Tetragonal MnCu5Sb from first principles

MnCu5Sb was derived from MnNi5P (P4/mmm) by replacing Ni by Cu, then replacing P by Sb.

Method
VASP relaxed the cell in PBEsol, with PBE PAW potentials (Mn_pv, Cu, Sb), a 500 eV cutoff, Gaussian smearing of 0.1 eV. That geometry also served for the hybrid HSE06 (VASP).

Computing times, on virtual CPUs of a shared AMD EPYC server
Method | k-points | One run
PBEsol (VASP) | 10×10×6 | not given
MGGAC (VASP) | 10×10×6 | not given
SCAN (GPAW) | 10×10×6 | 10 min on 8 CPUs
HSE06 (VASP) | 8×8×6 | not given
PBEsol+DMFT (w2dynamics) | 12×12×6 | not given
One run is the wall time to compute the 7-atom cell from scratch, at fixed geometry with those k-points, plus any analysis of its bands, orbitals and charges, which differs between methods. HSE06 (VASP) takes its exact exchange from every second k-point along each axis. DMFT's k-points and times are for primitive cells, which can have fewer atoms, and one run covers its bands and all the iterations of its loop.

The cell's proportions changed by 32% as it relaxed. The formation energy's elemental references include antiferromagnetic fcc Mn. The anisotropy is the energy with the spins across an axis, as a mean over such directions, less that with them along it. Here that axis is the crystal's main axis of symmetry. It is the spin-orbit part alone, with no dipolar or shape energy, for a perfectly ordered crystal at 0 K, from the magnetic force theorem on a finer k-mesh than the one listed (in the first method, 18×18×8). In tests on 17 metals, PBEsol gave the measured sign for 16, but came within a factor of two for only 10. HSE06 tends to make a metal's bands too wide and its moments too large, so a GGA is often nearer to measurement. The spins were started parallel, and another order may lie lower.

Structure
Tetragonal, P4/mmm (No. 123), with a = 3.567 Å, c = 7.791 Å
Sb 1d (1/2, 1/2, 1/2)
Mn 1a (0, 0, 0)
Cu 1c (1/2, 1/2, 0), 4i (0, 1/2, 0.238)

Properties
Formation energy (eV/atom): PBEsol gives 0.162
Spin moment per atom (μB): PBEsol gives 0.57, HSE06 gives 0.66
Volume per atom (Å³): PBEsol gives 14.16
Magnetocrystalline anisotropy (positive for an easy axis), in meV/atom: PBEsol gives 0.013

It has no band gap in PBEsol, and the states at the Fermi level are mainly Cu d and Mn d. It has none in HSE06 either. With levels on about a quarter more k-points along each axis than its usual fine mesh, PBEsol gives a magnetocrystalline anisotropy (positive for an easy axis) of 0.026 meV/atom. Dynamical mean-field theory (PBEsol+DMFT in w2dynamics; U = 6 eV and J = 0.76 eV on Mn d; a static U of 2 eV on Sb p) describes the paramagnet at 600 K. Such results depend on U and J, and some true Mott insulators stay metals. The paramagnet is a metal whose carriers scatter strongly off the large moments of Mn, so no mass enhancement is given. It has unscreened d moments of up to 3.5 μB.

Stability
At 0 K, the machine-learned potential SevenNet-l3i5 finds no imaginary vibration in a supercell of 28 atoms. In PBEsol it is unstable against its elements.